Relaxed structures: La2TeH4

The amount of P in La2TeH4 was varied, by putting it in place of one Te atom in cells of 49 and 28 atoms. In each cell the atoms and the lattice relaxed.

La2TeH4 (R-3m), relaxed in r2SCAN:
{"group": "R-3m", "cell": {"a": 4.124, "c": 23.909}, "sites": [["H", "6c", 0, 0, 0.1367], ["H", "6c", 0, 0, 0.4352], ["La", "6c", 0, 0, 0.2386], ["Te", "3a", 0, 0, 0]]}

La2TeH4 (R-3m), relaxed in HSE06:
{"group": "R-3m", "cell": {"a": 4.108, "c": 23.786}, "sites": [["H", "6c", 0, 0, 0.1364], ["H", "6c", 0, 0, 0.4346], ["La", "6c", 0, 0, 0.2389], ["Te", "3a", 0, 0, 0]]}

P substituting for Te in La2TeH4 (R-3m), 14.3% P, spin-polarized, relaxed in r2SCAN (doubtful):
{"group": "R-3", "cell": {"a": 10.856, "c": 23.852}, "sites": [["H", "6c", 0, 0, 0.136], ["H", "6c", 0, 0, 0.4358], ["H", "18f", 0.045, 0.8068, 0.2315], ["H", "18f", 0.0461, 0.809, 0.8042], ["H", "18f", 0.0479, 0.8089, 0.1018], ["H", "18f", 0.0491, 0.8105, 0.5305], ["La", "6c", 0, 0, 0.2376], ["La", "18f", 0.0466, 0.814, 0.9073], ["La", "18f", 0.0493, 0.81, 0.4288], ["P", "3a", 0, 0, 0], ["Te", "18f", 0.0485, 0.8106, 0.6667]]}

P substituting for Te in La2TeH4 (R-3m), 14.3% P, spin-polarized, relaxed in PBEsol:
{"group": "R-3", "cell": {"a": 10.73, "c": 23.269}, "sites": [["H", "6c", 0, 0, 0.1345], ["H", "6c", 0, 0, 0.4369], ["H", "18f", 0.0442, 0.2384, 0.2314], ["H", "18f", 0.0463, 0.2374, 0.8037], ["H", "18f", 0.0485, 0.2397, 0.1023], ["H", "18f", 0.0492, 0.2391, 0.5319], ["La", "6c", 0, 0, 0.2374], ["La", "18f", 0.0468, 0.2316, 0.9089], ["La", "18f", 0.0491, 0.2395, 0.4286], ["P", "3a", 0, 0, 0], ["Te", "18f", 0.0467, 0.2356, 0.6667]]}

P substituting for Te in La2TeH4 (R-3m), 25% P, spin-polarized, relaxed in r2SCAN:
{"group": "R-3m", "cell": {"a": 8.174, "c": 23.822}, "sites": [["H", "6c", 0, 0, 0.1364], ["H", "6c", 0, 0, 0.4343], ["H", "18h", 0.0005, 0.5002, 0.4358], ["H", "18h", 0.002, 0.501, 0.8631], ["La", "6c", 0, 0, 0.2379], ["La", "18h", 0.0051, 0.5025, 0.7604], ["P", "3a", 0, 0, 0], ["Te", "9e", 0, 0.5, 0]]}

P substituting for Te in La2TeH4 (R-3m), 25% P, spin-polarized, relaxed in PBEsol:
{"group": "R-3m", "cell": {"a": 8.075, "c": 23.29}, "sites": [["H", "6c", 0, 0, 0.1354], ["H", "6c", 0, 0, 0.4338], ["H", "18h", 0.0011, 0.5005, 0.8641], ["H", "18h", 0.0012, 0.5006, 0.4366], ["La", "6c", 0, 0, 0.2381], ["La", "18h", 0.0059, 0.503, 0.7598], ["P", "3a", 0, 0, 0], ["Te", "9e", 0, 0.5, 0]]}
